Relaxed structures: CuC5N3H4S

In CuC5N3H4S at 4 GPa, every N atom was replaced by P or As. Each began in the structure of CuC5N3H4S, and the atoms and the lattice relaxed at 4 GPa within its symmetry.

CuC5N3H4S (P21), at 4 GPa, relaxed in PBE+D3(BJ) (VASP):
{"group": "P2_1", "cell": {"a": 3.49, "b": 10.295, "c": 7.806, "beta": 102.1}, "sites": [["C", "2a", 0.0707, 0.8189, 0.5553], ["C", "2a", 0.1512, 0.6866, 0.5479], ["C", "2a", 0.2778, 0.6433, 0.4019], ["C", "2a", 0.3083, 0.7336, 0.273], ["C", "2a", 0.3142, 0.279, 0.0926], ["Cu", "2a", 0.1957, 0.9868, 0.1004], ["H", "2a", 0.0334, 0.3608, 0.3351], ["H", "2a", 0.1112, 0.6206, 0.651], ["H", "2a", 0.3552, 0.5426, 0.3869], ["H", "2a", 0.4021, 0.7069, 0.1535], ["N", "2a", 0.1107, 0.9036, 0.4315], ["N", "2a", 0.2282, 0.8601, 0.2889], ["N", "2a", 0.2501, 0.1669, 0.1026], ["S", "2a", 0.394, 0.4349, 0.0871]]}

CuC5As3H4S (P21), at 4 GPa, relaxed in PBE+D3(BJ) (VASP):
{"group": "P2_1", "cell": {"a": 2.951, "b": 11.947, "c": 9.337, "beta": 90.0}, "sites": [["As", "2a", 0.2514, 0.6328, 0.804], ["As", "2a", 0.2551, 0.5563, 0.5612], ["As", "2a", 0.2568, 0.3473, 0.8353], ["C", "2a", 0.2334, 0.844, 0.651], ["C", "2a", 0.2379, 0.7896, 0.7771], ["C", "2a", 0.2423, 0.8004, 0.5082], ["C", "2a", 0.2517, 0.6944, 0.4601], ["C", "2a", 0.2537, 0.2029, 0.885], ["Cu", "2a", 0.2465, 0.4972, 0.9972], ["H", "2a", 0.2208, 0.9354, 0.655], ["H", "2a", 0.2293, 0.8352, 0.8785], ["H", "2a", 0.24, 0.8649, 0.4253], ["H", "2a", 0.2565, 0.6823, 0.3445], ["S", "2a", 0.254, 0.0731, 0.8413]]}

CuC5As3H4S (P21), at 4 GPa, relaxed in r2SCAN+rVV10 (VASP):
{"group": "P2_1", "cell": {"a": 2.984, "b": 11.959, "c": 9.424, "beta": 90.02}, "sites": [["As", "2a", 0.2492, 0.8687, 0.2054], ["As", "2a", 0.2528, 0.9418, 0.4451], ["As", "2a", 0.2554, 0.1536, 0.1592], ["C", "2a", 0.2385, 0.657, 0.3517], ["C", "2a", 0.241, 0.7127, 0.2279], ["C", "2a", 0.2451, 0.6991, 0.4939], ["C", "2a", 0.2512, 0.2977, 0.117], ["C", "2a", 0.2517, 0.8043, 0.543], ["Cu", "2a", 0.2497, 0.9972, 0.0105], ["H", "2a", 0.2304, 0.5662, 0.3456], ["H", "2a", 0.2349, 0.6679, 0.1274], ["H", "2a", 0.244, 0.6343, 0.5748], ["H", "2a", 0.2557, 0.8153, 0.6573], ["S", "2a", 0.2513, 0.4286, 0.15]]}
